Computed properties of PdPt2Bi2 (R-3m)

PdPt2Bi2 was derived from PdPt2Sb2 (R-3m) by replacing Sb by Bi.

How was it computed?
r2SCAN: meta-GGA DFT (our DFT code), gave the structure
HSE06: hybrid DFT (our DFT code), relaxed for itself
PBEsol: plane-wave DFT (our DFT code), relaxed for itself

Computing times, on virtual CPUs of a shared AMD EPYC server
Method | k-points | One run
r2SCAN (our DFT code) | 10×10×10 | 66 s on 1 CPU
r2SCAN (VASP) | 10×10×10 | not given
PBEsol (our DFT code) | 10×10×10 | 45 s on 1 CPU
TPSS (VASP) | 10×10×10 | not given
MS1 (VASP) | 10×10×10 | not given
HISS (our DFT code) | 8×8×8 | 29 s on 8 CPUs
HSE06 (our DFT code) | 8×8×8 | 31 s on 8 CPUs
One run is the wall time to compute the 5-atom cell from scratch, at fixed geometry with those k-points, plus any analysis of its bands, orbitals and charges, which differs between methods.

HSE06 tends to make a metal's bands too wide and its moments too large, so a GGA is often nearer to measurement. The density of states is a broadened average over interpolated bands, and can be 20% or more from the value at the Fermi level itself.

Where are the atoms?
The crystal is trigonal (R-3m). Its primitive cell in JSON:
{"lattice_angstrom": [[-3.6364, -2.0995, 0.0], [3.6364, -2.0995, 0.0], [1.2121, 2.0995, 6.9984]], "species": ["Pd", "Bi", "Bi", "Pt", "Pt"], "fractional": [[0.0, 0.0, 0.0], [0.8161, 0.408, 0.2241], [0.1839, 0.592, 0.7759], [0.2705, 0.1352, 0.4057], [0.7295, 0.8648, 0.5943]]}

What is known of its stability?
At 0 K, r2SCAN finds no imaginary vibration at the zone centre.

What does the calculation predict?
Formation energy (eV/atom): r2SCAN gives −0.236, HSE06 gives −0.371, PBEsol gives −0.212
Volume per atom (Å³): r2SCAN gives 21.37, HSE06 gives 21.18, PBEsol gives 20.90
Bulk modulus (GPa): HSE06 gives 118, PBEsol gives 128
Density of states at E_F (states/eV per atom): r2SCAN gives 0.40, HSE06 gives 0.34, PBEsol gives 0.42
Shear modulus (GPa): HSE06 gives 25, PBEsol gives 29
Debye temperature from elasticity (K): HSE06 gives 162, PBEsol gives 174

It has no band gap in r2SCAN. It has none in HISS or HSE06 either.